Relaxed structures: K4Li2AsP

One point defect at a time was put into strained K4Li2AsP: Li vacancy; K vacancy (site 2 of 2). The perfect cell has 32 atoms. Its lattice was held, and the atoms relaxed.

K4Li2AsP (Amm2), under -3% of biaxial strain in the (001) plane (on the ordered crystal's own axes), relaxed in PBE (GPAW):
{"group": "Amm2", "cell": {"a": 5.759, "b": 9.727, "c": 8.213}, "sites": [["As", "2a", 0, 0, 0.7408], ["K", "4d", 0, 0.1672, 0.1361], ["K", "4e", 0.5, 0.171, 0.8703], ["Li", "4c", 0.2543, 0, 0.4946], ["P", "2b", 0.5, 0, 0.2573]]}

A neutral Li vacancy in K4Li2AsP (Amm2), under -3% of biaxial strain in the (001) plane (on the ordered crystal's own axes), 32-atom cell, spin-polarized, relaxed in PBE (GPAW):
31
Lattice="5.759 0 -8.2134 5.759 0 8.2134 -5.759 -9.7275 0" pbc="T T T"
K 2.895 -6.498 -5.159
K 2.866 -3.138 -5.182
Li 4.103 0 -4.188
Li 7.217 0 -4.158
K -0.018 -6.465 -3.004
K 5.741 -3.263 -3.004
As 5.665 0 -2.205
P 2.876 -4.842 -1.998
K -2.88 -8.071 -1.053
K 2.83 -8.047 -1.114
K 2.879 -1.657 -1.053
K 8.589 -1.681 -1.114
Li -1.463 -4.866 -0.044
Li 1.465 -4.866 -0.044
Li 4.296 -4.862 -0.044
Li 7.224 -4.861 -0.044
K 0.021 -8.117 1.143
K 5.78 -1.61 1.143
K 5.806 -8.083 1.158
K 0.047 -1.645 1.158
P 8.712 0 1.888
As 0.006 -4.887 1.985
As 5.765 -4.84 1.985
P 2.964 0 2.176
K 2.866 -6.589 3.031
K 2.895 -3.229 3.055
Li 4.418 0 4.109
K 0.021 -6.539 5.236
K 5.78 -3.189 5.236
P 2.876 -4.885 6.216
As 5.718 0 6.258

A neutral K vacancy (site 2 of 2) in K4Li2AsP (Amm2), under -3% of biaxial strain in the (001) plane (on the ordered crystal's own axes), 32-atom cell, spin-polarized, relaxed in PBE (GPAW):
31
Lattice="5.759 0 -8.2134 5.759 0 8.2134 -5.759 -9.7275 0" pbc="T T T"
K 2.884 -6.554 -5.181
K 3.251 -3.194 -4.882
Li 4.322 -0.02 -4.202
Li 7.196 -0.02 -4.202
K 0 -6.463 -3.007
K 5.759 -5.833 -2.976
As 0 -9.666 -2.168
P 2.773 -4.905 -1.954
K -2.949 -8.082 -1.11
K 2.949 -8.082 -1.11
K 3.076 -1.737 -1.142
K 8.442 -1.737 -1.142
Li -1.428 -4.896 -0.017
Li 1.428 -4.896 -0.017
Li 4.253 -4.851 -0.023
Li 7.265 -4.851 -0.023
K 0 -1.692 0.943
K 0 -8.165 1.049
K 5.759 -8.144 1.084
K 5.759 -1.726 1.301
As 0 -4.967 1.968
As 5.759 -4.926 1.976
P 2.864 -0.054 2.084
P 8.654 -0.054 2.084
K 2.875 -6.554 3.033
K 2.508 -3.194 3.332
Li -1.474 -9.666 4.034
Li 1.474 -9.666 4.034
K 5.759 -3.213 5.144
As 0 -9.688 6.035
P 2.986 -4.905 6.259
